Relaxed structures: BaRhSi2

In BaRhSi2, every Rh atom was replaced by Cu or Pd. Each began in the structure of BaRhSi2, and the atoms and the lattice relaxed within its symmetry.

BaRhSi2 (R-3m), relaxed in PBEsol (our DFT code):
{"group": "R-3m", "cell": {"a": 4.073, "c": 17.691}, "sites": [["Ba", "3a", 0, 0, 0], ["Rh", "3b", 0, 0, 0.5], ["Si", "6c", 0, 0, 0.2025]]}

BaRhSi2 (R-3m), relaxed in LDA (VASP):
{"group": "R-3m", "cell": {"a": 4.048, "c": 17.584}, "sites": [["Ba", "3a", 0, 0, 0], ["Rh", "3b", 0, 0, 0.5], ["Si", "6c", 0, 0, 0.203]]}

BaRhSi2 (R-3m), relaxed in SOGGA11 (VASP):
{"group": "R-3m", "cell": {"a": 4.103, "c": 18.34}, "sites": [["Ba", "3a", 0, 0, 0], ["Rh", "3b", 0, 0, 0.5], ["Si", "6c", 0, 0, 0.2028]]}

BaCuSi2 (R-3m), relaxed in PBEsol (our DFT code):
{"group": "R-3m", "cell": {"a": 3.988, "c": 18.132}, "sites": [["Ba", "3a", 0, 0, 0], ["Cu", "3b", 0, 0, 0.5], ["Si", "6c", 0, 0, 0.2062]]}

BaCuSi2 (R-3m), relaxed in LDA (VASP):
{"group": "R-3m", "cell": {"a": 3.956, "c": 18.043}, "sites": [["Ba", "3a", 0, 0, 0], ["Cu", "3b", 0, 0, 0.5], ["Si", "6c", 0, 0, 0.2064]]}

BaPdSi2 (R-3m), relaxed in PBEsol (our DFT code):
{"group": "R-3m", "cell": {"a": 4.14, "c": 17.691}, "sites": [["Ba", "3a", 0, 0, 0], ["Pd", "3b", 0, 0, 0.5], ["Si", "6c", 0, 0, 0.205]]}

BaPdSi2 (R-3m), relaxed in LDA (VASP):
{"group": "R-3m", "cell": {"a": 4.112, "c": 17.575}, "sites": [["Ba", "3a", 0, 0, 0], ["Pd", "3b", 0, 0, 0.5], ["Si", "6c", 0, 0, 0.2054]]}

BaPdSi2 (R-3m), relaxed in SOGGA11 (VASP):
{"group": "R-3m", "cell": {"a": 4.189, "c": 18.381}, "sites": [["Ba", "3a", 0, 0, 0], ["Pd", "3b", 0, 0, 0.5], ["Si", "6c", 0, 0, 0.2051]]}
